Orthorhombic Au4CuAl from first principles

This crystal was modelled from Au4CuGa (Cmmm) by replacing Ga by Al.

The geometry is from r2SCAN (our DFT code, 500 eV cutoff) under symmetry constraints. Values from PBEsol (our DFT code) follow a separate relaxation.

Computing times, on virtual CPUs of a shared AMD EPYC server
Method | k-points | One run
r2SCAN (our DFT code) | 9×9×9 | 66 s on 1 CPU
PBEsol (our DFT code) | 9×9×9 | 60 s on 1 CPU
SCAN+rVV10 (VASP) | 9×9×9 | not given
SCAN (VASP) | 9×9×9 | not given
HSE06 (our DFT code) | 7×7×7 | 1.7 min on 4 CPUs
One run is the wall time to compute the 6-atom cell from scratch, at fixed geometry with those k-points, plus any analysis of its bands, orbitals and charges, which differs between methods.

The plasma energy is the unscreened one, from the bands' slopes on the Fermi surface, which was sampled on a fine grid of its own, and not on the k-mesh. It is not the plasmon's energy, which is shifted by transitions between bands. Among metals that have been measured, Drude fits to optical data mostly come within 10% of such values for simple and noble metals. They are up to about 40% lower for transition metals and their compounds, and lower still for strongly correlated ones. The mean over directions is a root mean square. Spin-orbit coupling can matter with Au: in tests on metals with 5d elements, it lowered the plasma energy by 5% typically and 17% at most. The resistivity is only the part that phonons cause in a perfect, ordered crystal, by the Boltzmann equation with harmonic phonons and no thermal expansion. In tests, half of 74 compounds measured 1.1 to 2 times r2SCAN's value, or 1.2 to 2.1 times PBEsol's, in part from their defects. A quarter measured more, carbides often several times as much, and a few about a third less than was computed. Spin-orbit coupling is left out, and can matter with Au: in tests with Ta, W, Re, Ir and Pt, leaving it out put the resistivity 4 to 36% low. The mean over directions is the inverse of the mean conductivity, and is near a polycrystal's value.

The crystal is orthorhombic (Cmmm). Its primitive cell in extended XYZ format, in Å:
6
Lattice="2.0635 -5.6302 0 2.0635 5.6302 0 0 0 4.1232" pbc="T T T"
Cu 0 0 0
Al 2.063 0 2.062
Au 2.063 -1.733 0
Au 2.063 1.733 0
Au 2.063 -3.924 2.062
Au 2.063 3.924 2.062

Property | Method and value
Formation energy (eV/atom) | r2SCAN gives −0.203, PBEsol gives −0.221
Volume per atom (Å³) | r2SCAN gives 15.97, PBEsol gives 15.61
Resistivity from phonons at 300 K (mean over directions), in μΩ cm | r2SCAN gives 8.9, PBEsol gives 8.1
Drude plasma energy (mean over directions), in eV | r2SCAN gives 7.83, PBEsol gives 7.74

It has no band gap in r2SCAN. It has none in HSE06 either. The machine-learned potential PET-OMAD-S has no result, as it relaxes the parent to another structure.

At 0 K, r2SCAN finds no imaginary vibration in a supercell of 288 atoms.